Relaxed structures: Ca5MnP4

Films of Ca5MnP4 with (010) faces were cut to different thicknesses. Each has the bulk's composition, and bare surfaces. Indices refer to the conventional cell of the ordered crystal (Cm). The in-plane lattice was held at the bulk's, and all atoms relaxed.

The (010) surface of Ca5MnP4 (Cm), 4.0 Å film, spin-polarized, not the ground state, relaxed in r2SCAN:
20
Lattice="7.1859 -0.0143 0 -0.5266 16.5246 0 0 0 15.02" pbc="T T F"
P 2.199 7.58 5.14
Ca 1.491 4.959 5.377
Ca 6.746 7.849 5.726
Ca 3.062 10.066 5.735
P 5.987 5.198 6.216
Ca -0.331 11.955 6.745
Mn 4.537 3.374 6.77
P 2.324 12.425 7.127
Ca 3.829 6.763 7.268
P 5.312 9.653 7.262
P 5.575 1.391 7.758
Ca 3.566 15.025 7.752
P 2.587 4.163 7.893
Ca -0.068 3.693 8.275
Mn 4.274 11.637 8.25
P 5.724 13.46 8.804
Ca 3.325 1.804 9.285
Ca 6.483 16.111 9.294
Ca 1.227 13.221 9.643
P 1.935 15.843 9.88

The (010) surface of Ca5MnP4 (Cm), 4.0 Å film, spin-polarized, not the ground state, relaxed in PBEsol:
20
Lattice="7.1025 0 0 -0.488 16.2985 0 0 0 15.02" pbc="T T F"
P 2.198 7.444 5.169
Ca 1.5 4.844 5.441
Ca 3.039 9.927 5.709
Ca 6.679 7.749 5.751
P 5.922 5.129 6.28
Ca -0.308 11.811 6.669
Mn 4.492 3.371 6.856
P 2.336 12.273 7.072
Ca 3.789 6.693 7.313
P 5.258 9.564 7.261
Ca 3.545 14.843 7.707
P 5.502 1.415 7.759
P 2.58 4.123 7.948
Mn 4.248 11.52 8.164
Ca -0.064 3.662 8.351
P 5.678 13.278 8.74
Ca 3.283 1.778 9.311
Ca 6.435 15.898 9.269
Ca 1.256 12.993 9.579
P 1.954 15.594 9.851

The (010) surface of Ca5MnP4 (Cm), 6.1 Å film, spin-polarized, not the ground state, relaxed in PBEsol:
30
Lattice="7.1025 0 0 -0.488 16.2985 0 0 0 17.0398" pbc="T T F"
Ca 3.795 14.681 6.308
P 5.977 5.348 6.406
Ca 1.695 5.384 6.521
Ca 6.605 11.695 6.644
P 2.485 11.922 6.578
Mn 4.55 3.511 6.714
Ca 6.766 8.008 6.696
Ca 3.167 9.313 6.676
P 5.42 1.464 6.779
P 1.369 15.771 6.756
Ca 3.195 1.104 8.52
Ca 6.953 3.177 8.52
P 2.841 3.866 8.52
Ca 4.419 6.217 8.52
P 1.828 7.575 8.52
P 5.342 9.7 8.52
Mn 3.843 11.744 8.52
P 5.461 13.457 8.52
Ca 1.385 13.696 8.52
Ca 6.367 16.132 8.52
P 5.42 1.464 10.261
Mn 4.55 3.511 10.326
Ca 6.766 8.008 10.344
P 1.369 15.771 10.284
Ca 3.167 9.313 10.363
Ca 6.605 11.695 10.396
Ca 1.695 5.384 10.518
P 2.485 11.922 10.462
P 5.977 5.348 10.634
Ca 3.795 14.681 10.731

The (010) surface of Ca5MnP4 (Cm), 8.1 Å film, spin-polarized, not the ground state, relaxed in r2SCAN:
40
Lattice="7.1859 -0.0143 0 -0.5266 16.5246 0 0 0 19.0596" pbc="T T F"
Ca 3.186 9.653 6.325
Ca 3.852 14.934 6.333
P 5.991 5.224 6.375
Ca 1.617 5.274 6.387
Ca 6.729 8.027 6.47
Ca -0.356 11.776 6.545
Mn 4.475 3.342 6.631
P 2.441 12.294 6.577
P 5.276 1.201 6.83
P 1.607 16.214 7.086
P 1.909 7.652 7.856
P 5.387 9.84 8.209
Ca 4.39 6.257 8.386
Mn 3.965 11.994 8.399
P 5.711 13.71 8.388
P 2.792 3.828 8.466
Ca 6.741 3.356 8.627
Ca 6.503 16.478 8.641
Ca 1.393 13.982 8.716
Ca 3.361 1.119 9.043
Ca 3.097 9.381 10.016
Ca 1.656 5.72 10.344
Ca 6.766 8.215 10.418
Ca 6.478 11.618 10.433
P 2.529 12.09 10.593
Mn 4.228 3.732 10.66
P 5.974 5.448 10.671
Ca 4.127 14.52 10.674
P 5.651 1.578 10.851
P 1.645 15.914 11.204
P 1.87 7.951 11.974
P 5.013 9.463 12.229
Mn 4.212 11.605 12.429
Ca -0.093 3.514 12.514
P 2.704 4.032 12.483
Ca 6.466 16.29 12.59
Ca 3.449 1.391 12.735
Ca 4.116 6.671 12.726
Ca 1.353 13.537 12.672
P 5.728 13.487 12.685

The (010) surface of Ca5MnP4 (Cm), 8.1 Å film, spin-polarized, not the ground state, relaxed in PBEsol:
40
Lattice="7.1025 0 0 -0.488 16.2985 0 0 0 19.0596" pbc="T T F"
Ca 1.652 5.145 6.435
P 5.935 5.139 6.418
Ca 3.114 9.496 6.379
Ca 3.825 14.764 6.402
Ca 6.656 7.911 6.475
Ca -0.344 11.654 6.568
Mn 4.48 3.335 6.739
P 2.454 12.127 6.65
P 5.241 1.27 6.886
P 1.558 15.979 7.129
P 1.855 7.521 7.908
P 5.301 9.744 8.178
Ca 4.366 6.221 8.417
Mn 3.966 11.832 8.412
P 5.645 13.523 8.379
P 2.904 3.795 8.511
Ca 6.647 3.315 8.684
Ca 1.402 13.779 8.746
Ca 6.461 16.253 8.716
Ca 3.307 1.108 9.042
Ca 3.063 9.257 10.017
Ca 1.646 5.63 10.314
Ca 6.705 8.103 10.344
Ca 6.403 11.464 10.376
P 2.66 11.944 10.548
Mn 4.21 3.683 10.647
Ca 4.122 14.37 10.642
P 5.889 5.373 10.681
P 5.545 1.594 10.881
P 1.611 15.67 11.152
P 1.802 7.83 11.931
P 4.997 9.419 12.174
Mn 4.236 11.485 12.32
P 2.698 3.977 12.409
Ca -0.1 3.504 12.492
Ca 1.408 13.294 12.625
P 5.691 13.288 12.641
Ca 6.412 16.06 12.584
Ca 3.358 1.347 12.681
Ca 4.069 6.615 12.658
